Relaxed structures: VCr3

One point defect at a time was put into VCr3: V vacancy; O interstitial. The perfect cell has 32 atoms. Its lattice was held, and the atoms relaxed.

A neutral V vacancy in VCr3 (P4/mmm), 32-atom cell, relaxed in r2SCAN:
{"group": "I4/mmm", "cell": {"a": 8.092, "c": 11.446}, "sites": [["Cr", "8f", 0.25, 0.25, 0.25], ["Cr", "8h", 0.2485, 0.2485, 0], ["Cr", "16n", 0, 0.2451, 0.1217], ["Cr", "16n", 0, 0.2512, 0.3738], ["V", "2b", 0, 0, 0.5], ["V", "4c", 0, 0.5, 0], ["V", "4d", 0, 0.5, 0.25], ["V", "4e", 0, 0, 0.2491]]}

A neutral V vacancy in VCr3 (P4/mmm), 32-atom cell, relaxed in PBEsol:
{"group": "I4/mmm", "cell": {"a": 8.045, "c": 11.383}, "sites": [["Cr", "8f", 0.25, 0.25, 0.25], ["Cr", "8h", 0.2484, 0.2484, 0], ["Cr", "16n", 0, 0.2457, 0.1221], ["Cr", "16n", 0, 0.2508, 0.3741], ["V", "2b", 0, 0, 0.5], ["V", "4c", 0, 0.5, 0], ["V", "4d", 0, 0.5, 0.25], ["V", "4e", 0, 0, 0.2488]]}

A neutral O interstitial in VCr3 (P4/mmm), 32-atom cell, relaxed in r2SCAN:
{"group": "I4/mmm", "cell": {"a": 8.092, "c": 11.446}, "sites": [["Cr", "8i", 0, 0.253, 0], ["Cr", "8j", 0, 0.2483, 0.5], ["Cr", "16m", 0.2491, 0.2491, 0.126], ["Cr", "16n", 0, 0.2531, 0.2462], ["O", "2b", 0, 0, 0.5], ["V", "4e", 0, 0, 0.1182], ["V", "4e", 0, 0, 0.3442], ["V", "8g", 0, 0.5, 0.1238]]}

A neutral O interstitial in VCr3 (P4/mmm), 32-atom cell, relaxed in PBEsol:
{"group": "I4/mmm", "cell": {"a": 8.045, "c": 11.383}, "sites": [["Cr", "8i", 0, 0.2533, 0], ["Cr", "8j", 0, 0.2482, 0.5], ["Cr", "16m", 0.2493, 0.2493, 0.1261], ["Cr", "16n", 0, 0.2534, 0.2461], ["O", "2b", 0, 0, 0.5], ["V", "4e", 0, 0, 0.118], ["V", "4e", 0, 0, 0.3438], ["V", "8g", 0, 0.5, 0.1239]]}
